Tetragonal HfTaNb2Ni4Si8 from first principles

HfTaNb2Ni4Si8 was derived from HfNbNi2Si4 (P4mm) by replacing 50% of the Hf by Ta in an ordered pattern.

We optimised the atoms and lattice with plane-wave PBEsol in our DFT code, keeping the symmetry. We then ran r2SCAN (VASP) on the result. For comparison we relaxed it with the hybrid HSE06 (our DFT code) and the machine-learned potential MACE-MPA-0.

Computing times, on virtual CPUs of a shared Intel Xeon server
Method | k-points | One run
PBEsol (our DFT code) | 7×7×7 | 2.7 min on 4 CPUs
r2SCAN (VASP) | 7×7×7 | not given
HSE03 (our DFT code) | 7×7×7 | 5.6 min on 16 CPUs
HSE06 (our DFT code) | 7×7×7 | 5.7 min on 16 CPUs
MACE-MPA-0 | n/a | under 1 s on 1 CPU
One run is the wall time to compute the 16-atom cell from scratch, at fixed geometry with those k-points, plus any analysis of its bands, orbitals and charges, which differs between methods.

HSE06 tends to make a metal's bands too wide and its moments too large, so a GGA is often nearer to measurement. The density of states is a broadened average over interpolated bands, and can be 20% or more from the value at the Fermi level itself. The spins were started parallel, and another order may lie lower.

{"space_group": "I4mm (No. 107)", "abc_angstrom": [5.052, 5.052, 17.21], "angles": [90, 90, 90], "sites": [["Si", "2a", 0, 0, 0.2821], ["Si", "2a", 0, 0, 0.7804], ["Si", "4b", 0, 0.5, 0.4491], ["Si", "8c", 0.2486, 0.2486, 0.1177], ["Ni", "8c", 0.2512, 0.2512, 0.3657], ["Nb", "4b", 0, 0.5, 0.2323], ["Ta", "2a", 0, 0, 0.0013], ["Hf", "2a", 0, 0, 0.4975]]}

At 0 K, MACE-MPA-0 finds no imaginary vibration in a supercell of 64 atoms.

Formation energy (eV/atom): PBEsol gives −0.649, MACE-MPA-0 gives −0.588
Spin moment per atom (μB): PBEsol gives 0.03, HSE06 gives 0.18, r2SCAN gives 0.15
Volume per atom (Å³): PBEsol gives 13.73, MACE-MPA-0 gives 14.21
Bulk modulus (GPa): MACE-MPA-0 gives 168
Density of states within 0.4 eV of E_F (states/eV per atom): PBEsol gives 0.58, HSE06 gives 0.23, r2SCAN gives 0.43

It has no band gap in PBEsol. It has none in HSE03 or HSE06 either.